Relaxed structures: Mg4RhPd2Ag

In Mg4RhPd2Ag, every Rh atom was replaced by Co, Ni or Pt. Each began in the structure of Mg4RhPd2Ag, and the atoms and the lattice relaxed within its symmetry.

Mg4RhPd2Ag (R-3m), relaxed in vdW-DF3-opt2 (Quantum ESPRESSO):
{"group": "R-3m", "cell": {"a": 4.485, "c": 21.99}, "sites": [["Ag", "3b", 0, 0, 0.5], ["Mg", "6c", 0, 0, 0.1209], ["Mg", "6c", 0, 0, 0.3712], ["Pd", "6c", 0, 0, 0.2486], ["Rh", "3a", 0, 0, 0]]}

Mg4RhPd2Ag (R-3m), relaxed in WC (GPAW):
{"group": "R-3m", "cell": {"a": 4.477, "c": 21.939}, "sites": [["Ag", "3b", 0, 0, 0.5], ["Mg", "6c", 0, 0, 0.1212], ["Mg", "6c", 0, 0, 0.3714], ["Pd", "6c", 0, 0, 0.2486], ["Rh", "3a", 0, 0, 0]]}

Mg4CoPd2Ag (R-3m), spin-polarized, not the ground state, relaxed in PBEsol (VASP):
{"group": "R-3m", "cell": {"a": 4.45, "c": 21.744}, "sites": [["Ag", "3b", 0, 0, 0.5], ["Co", "3a", 0, 0, 0], ["Mg", "6c", 0, 0, 0.1204], ["Mg", "6c", 0, 0, 0.3713], ["Pd", "6c", 0, 0, 0.2493]]}

Mg4CoPd2Ag (R-3m), spin-polarized, not the ground state, relaxed in WC (GPAW):
{"group": "R-3m", "cell": {"a": 4.46, "c": 21.798}, "sites": [["Ag", "3b", 0, 0, 0.5], ["Co", "3a", 0, 0, 0], ["Mg", "6c", 0, 0, 0.1205], ["Mg", "6c", 0, 0, 0.3714], ["Pd", "6c", 0, 0, 0.2494]]}

Mg4NiPd2Ag (R-3m), relaxed in PBEsol (VASP):
{"group": "R-3m", "cell": {"a": 4.452, "c": 21.842}, "sites": [["Ag", "3b", 0, 0, 0.5], ["Mg", "6c", 0, 0, 0.1206], ["Mg", "6c", 0, 0, 0.3713], ["Ni", "3a", 0, 0, 0], ["Pd", "6c", 0, 0, 0.2494]]}

Mg4NiPd2Ag (R-3m), relaxed in WC (GPAW):
{"group": "R-3m", "cell": {"a": 4.46, "c": 21.881}, "sites": [["Ag", "3b", 0, 0, 0.5], ["Mg", "6c", 0, 0, 0.1206], ["Mg", "6c", 0, 0, 0.3713], ["Ni", "3a", 0, 0, 0], ["Pd", "6c", 0, 0, 0.2494]]}

Mg4PtPd2Ag (R-3m), relaxed in PBEsol (VASP):
{"group": "R-3m", "cell": {"a": 4.485, "c": 22.028}, "sites": [["Ag", "3b", 0, 0, 0.5], ["Mg", "6c", 0, 0, 0.1222], ["Mg", "6c", 0, 0, 0.3721], ["Pd", "6c", 0, 0, 0.2488], ["Pt", "3a", 0, 0, 0]]}

Mg4PtPd2Ag (R-3m), relaxed in vdW-DF3-opt2 (Quantum ESPRESSO):
{"group": "R-3m", "cell": {"a": 4.506, "c": 22.13}, "sites": [["Ag", "3b", 0, 0, 0.5], ["Mg", "6c", 0, 0, 0.1219], ["Mg", "6c", 0, 0, 0.3719], ["Pd", "6c", 0, 0, 0.2483], ["Pt", "3a", 0, 0, 0]]}

Mg4PtPd2Ag (R-3m), relaxed in WC (GPAW):
{"group": "R-3m", "cell": {"a": 4.497, "c": 22.076}, "sites": [["Ag", "3b", 0, 0, 0.5], ["Mg", "6c", 0, 0, 0.1222], ["Mg", "6c", 0, 0, 0.3722], ["Pd", "6c", 0, 0, 0.2486], ["Pt", "3a", 0, 0, 0]]}
